Crystal record: LiMg2Hf3Ir6 (Immm)

This crystal was derived from MgHfIr2 (Fm-3m) by replacing 33.3% of the Mg by In in an ordered pattern, then replacing In by Li.

r2SCAN: meta-GGA DFT, gave the structure
PBEsol: plane-wave DFT, relaxed for itself
PET-OMat-S: machine-learned potential, relaxed for itself

Computing times, on virtual CPUs of a shared AMD EPYC server
Method | k-points | One run
r2SCAN | 8×8×8 | 91 s on 2 CPUs
PBEsol | 8×8×8 | 2.1 min on 1 CPU
r2SCAN+rVV10 | 8×8×8 | 50 s on 2 CPUs
PET-OMat-S | n/a | under 1 s on 1 CPU
One run is the wall time to compute the 12-atom cell from scratch, at fixed geometry with those k-points, plus any analysis of its bands, orbitals and charges, which differs between methods.

The density of states is a broadened average over interpolated bands, and can be 20% or more from the value at the Fermi level itself.

The crystal is orthorhombic, Immm (No. 71), with a = 4.462 Å, b = 6.309 Å, c = 13.374 Å. Its sites are Li 2a (0, 0, 0); Mg 4i (0, 0, 0.3336); Hf 4j (1/2, 0, 0.1657), 2d (0, 1/2, 0); Ir 8l (0, 0.249, 0.1659), 4h (1/2, 0.248, 0).

Formation energy (eV/atom): r2SCAN gives −0.843, PBEsol gives −0.717, PET-OMat-S gives −0.783
Volume per atom (Å³): r2SCAN gives 15.69, PBEsol gives 15.48, PET-OMat-S gives 15.95
Bulk modulus (GPa): PBEsol gives 198, PET-OMat-S gives 176
Density of states within 0.4 eV of E_F (states/eV per atom): r2SCAN gives 0.28, PBEsol gives 0.29
Shear modulus (GPa): PBEsol gives 90, PET-OMat-S gives 81
Debye temperature from elasticity (K): PBEsol gives 320, PET-OMat-S gives 305
Highest phonon at Γ (cm⁻¹): r2SCAN gives 407, PBEsol gives 415, PET-OMat-S gives 392

It has no band gap in r2SCAN.

At 0 K, r2SCAN finds no imaginary vibration at the zone centre.